Relaxed structures: NaYZr2O6

Hydrostatic pressure was applied to NaYZr2O6. The atoms and the lattice relaxed at each pressure.

NaYZr2O6 (Amm2), at 1.5 GPa, relaxed in PBE:
{"group": "Amm2", "cell": {"a": 8.263, "b": 5.722, "c": 5.96}, "sites": [["Na", "2b", 0.5, 0, 0.9324], ["O", "2a", 0, 0, 0.5422], ["O", "2b", 0.5, 0, 0.5277], ["O", "8f", 0.2184, 0.2317, 0.7856], ["Y", "2a", 0, 0, 0.9131], ["Zr", "4c", 0.2533, 0, 0.5]]}

NaYZr2O6 (Amm2), at 3 GPa, relaxed in PBE:
{"group": "Amm2", "cell": {"a": 8.242, "b": 5.705, "c": 5.925}, "sites": [["Na", "2b", 0.5, 0, 0.935], ["O", "2a", 0, 0, 0.5414], ["O", "2b", 0.5, 0, 0.5279], ["O", "8f", 0.2182, 0.2317, 0.7846], ["Y", "2a", 0, 0, 0.9155], ["Zr", "4c", 0.2534, 0, 0.4998]]}

NaYZr2O6 (Amm2), at 6 GPa, relaxed in PBE:
{"group": "Amm2", "cell": {"a": 8.203, "b": 5.673, "c": 5.861}, "sites": [["Na", "2b", 0.5, 0, 0.9398], ["O", "2a", 0, 0, 0.5398], ["O", "2b", 0.5, 0, 0.5286], ["O", "8f", 0.2175, 0.2318, 0.7827], ["Y", "2a", 0, 0, 0.9199], ["Zr", "4c", 0.2535, 0, 0.4994]]}
